Relaxed structures: Ba2MgSeO6

In Ba2MgSeO6, every Mg atom was replaced by Co, Zn or Cd. Each began in the structure of Ba2MgSeO6, and the atoms and the lattice relaxed within its symmetry.

Ba2MgSeO6 (Fm-3m), relaxed in PBEsol (GPAW):
{"group": "Fm-3m", "cell": {"a": 7.954}, "sites": [["Ba", "8c", 0.25, 0.25, 0.25], ["Mg", "4a", 0, 0, 0], ["O", "24e", 0, 0, 0.2689], ["Se", "4b", 0, 0, 0.5]]}

Ba2CoSeO6 (Fm-3m), spin-polarized, relaxed in PBEsol (GPAW):
{"group": "Fm-3m", "cell": {"a": 7.949}, "sites": [["Ba", "8c", 0.25, 0.25, 0.25], ["Co", "4a", 0, 0, 0], ["O", "24e", 0, 0, 0.2547], ["Se", "4b", 0, 0, 0.5]]}

Ba2CdSeO6 (Fm-3m), relaxed in r2SCAN (VASP):
{"group": "Fm-3m", "cell": {"a": 8.185}, "sites": [["Ba", "8c", 0.25, 0.25, 0.25], ["Cd", "4a", 0, 0, 0], ["O", "24e", 0, 0, 0.2772], ["Se", "4b", 0, 0, 0.5]]}

Ba2CdSeO6 (Fm-3m), held on the lattice of Ba2MgSeO6, relaxed in r2SCAN (VASP):
{"group": "Fm-3m", "cell": {"a": 7.963}, "sites": [["Ba", "8c", 0.25, 0.25, 0.25], ["Cd", "4a", 0, 0, 0], ["O", "24e", 0, 0, 0.2751], ["Se", "4b", 0, 0, 0.5]]}

Ba2CdSeO6 (Fm-3m), held on the lattice of Ba2MgSeO6, relaxed in PBEsol (GPAW):
{"group": "Fm-3m", "cell": {"a": 7.954}, "sites": [["Ba", "8c", 0.25, 0.25, 0.25], ["Cd", "4a", 0, 0, 0], ["O", "24e", 0, 0, 0.2734], ["Se", "4b", 0, 0, 0.5]]}
